Relaxed structures: AlGeTe3

In a sheet of AlGeTe3, one Ge atom in 4 was replaced by Ga or Bi. All runs used one cell of 20 atoms, in which the atoms and the in-plane lattice relaxed.

A sheet of AlGeTe3, relaxed in r2SCAN (VASP):
20
Lattice="0 -8.053 0 6.9639 4.0265 0 0 0 21.1974" pbc="T T F"
Te 4.545 -2.013 6.561
Te 4.545 2.013 6.561
Te 0.931 -4.026 7.289
Te 0.931 0 7.289
Al 3.474 -4.026 7.889
Al 3.474 0 7.889
Ge 6.501 -2.013 8.691
Ge 6.501 2.013 8.691
Te 4.802 -4.026 10.148
Te 4.802 0 10.148
Te 1.32 -6.04 11.049
Te 1.32 -2.013 11.049
Ge 3.019 -4.026 12.506
Ge 3.019 0 12.506
Al 6.956 -2.013 13.308
Al 6.956 2.013 13.308
Te 4.413 -2.013 13.908
Te 4.413 2.013 13.908
Te 1.063 -4.026 14.636
Te 1.063 0 14.636

A sheet of AlGeTe3, relaxed in PBEsol (GPAW):
20
Lattice="0 -7.8615 0 6.8944 3.9307 0 0 0 21.1974" pbc="T T F"
Te 4.465 -1.965 6.664
Te 4.465 1.965 6.664
Te 0.909 -3.931 7.268
Te 0.909 0 7.268
Al 3.399 -3.931 8.061
Al 3.399 0 8.061
Ge 6.442 -1.965 8.696
Ge 6.442 1.965 8.696
Te 4.837 -3.931 10.264
Te 4.837 0 10.264
Te 1.389 -5.896 10.934
Te 1.389 -1.965 10.934
Ge 2.995 -3.931 12.501
Ge 2.995 0 12.501
Al 6.846 -1.965 13.136
Al 6.846 1.965 13.136
Te 4.356 -1.965 13.929
Te 4.356 1.965 13.929
Te 1.018 -3.931 14.533
Te 1.018 0 14.533

Ga substituting for Ge in a sheet of AlGeTe3, 1 in 4, relaxed in r2SCAN (VASP):
20
Lattice="0 -8.1207 0 6.9169 4.0603 0 0 0 21.1974" pbc="T T F"
Te 4.472 2.03 6.544
Te 4.508 -2.03 6.559
Te 0.889 -3.995 7.359
Te 0.889 -0.065 7.359
Al 3.443 -4.067 7.87
Al 3.443 0.007 7.87
Ge 6.451 -2.03 8.651
Ga 6.373 2.03 8.719
Te 4.829 -4.097 10.1
Te 4.829 0.037 10.1
Te 1.324 -6.091 11.057
Te 1.32 -2.03 11.055
Ge 2.991 -4.096 12.499
Ge 2.991 0.035 12.499
Al 0.011 -6.091 13.325
Al 0.03 -2.03 13.338
Te 4.371 -2.03 13.849
Te 4.403 2.03 13.918
Te 1.077 -4.071 14.652
Te 1.077 0.011 14.652

Ga substituting for Ge in a sheet of AlGeTe3, 1 in 4, relaxed in PBEsol (GPAW):
20
Lattice="0 -7.9281 0 6.8624 3.964 0 0 0 21.1974" pbc="T T F"
Te 4.441 -1.982 6.671
Te 4.432 1.982 6.678
Te 0.879 -3.917 7.326
Te 0.879 -0.047 7.326
Al 3.38 -3.966 8.055
Al 3.38 0.002 8.055
Ge 6.42 -1.982 8.679
Ga 6.37 1.982 8.718
Te 4.854 -3.984 10.232
Te 4.854 0.02 10.232
Te 1.38 -5.946 10.923
Te 1.348 -1.982 10.926
Ge 2.982 -3.991 12.478
Ge 2.982 0.027 12.478
Al 6.828 -1.982 13.145
Al 6.846 1.982 13.179
Te 4.317 -1.982 13.868
Te 4.341 1.982 13.92
Te 1.029 -3.979 14.544
Te 1.029 0.015 14.544

Bi substituting for Ge in a sheet of AlGeTe3, 1 in 4, relaxed in r2SCAN (VASP):
20
Lattice="0 -8.2276 0 7.0201 4.1138 0 0 0 21.1974" pbc="T T F"
Te 4.542 2.057 6.431
Te 4.598 -2.057 6.532
Te 1.004 -4.234 7.17
Te 1.004 0.121 7.17
Al 3.528 -4.132 7.804
Al 3.528 0.018 7.804
Ge 6.572 -2.057 8.648
Bi 6.571 2.057 8.741
Te 4.744 -4.013 10.127
Te 4.744 -0.1 10.127
Te 1.322 -6.171 11.099
Te 1.396 -2.057 11.23
Ge 3.02 -4.161 12.538
Ge 3.02 0.048 12.538
Al 0 -2.057 13.448
Al 7.002 -2.057 13.36
Te 4.428 -2.057 13.873
Te 4.461 2.057 13.959
Te 1.072 -4.144 14.687
Te 1.072 0.03 14.687

Bi substituting for Ge in a sheet of AlGeTe3, 1 in 4, relaxed in PBEsol (GPAW):
20
Lattice="0 -8.0201 0 6.9631 4.0101 0 0 0 21.1974" pbc="T T F"
Te 4.485 2.005 6.47
Te 4.564 -2.005 6.58
Te 0.982 -4.149 7.15
Te 0.982 0.139 7.15
Al 3.475 -4.024 7.898
Al 3.475 0.014 7.898
Ge 6.503 -2.005 8.69
Bi 6.528 2.005 8.721
Te 4.735 -3.903 10.201
Te 4.735 -0.107 10.201
Te 1.343 -6.015 11.005
Te 1.431 -2.005 11.144
Ge 3.008 -4.059 12.56
Ge 3.008 0.049 12.56
Al 6.924 -2.005 13.243
Al 6.949 2.005 13.333
Te 4.383 -2.005 13.904
Te 4.423 2.005 13.992
Te 1.054 -4.043 14.636
Te 1.054 0.033 14.636
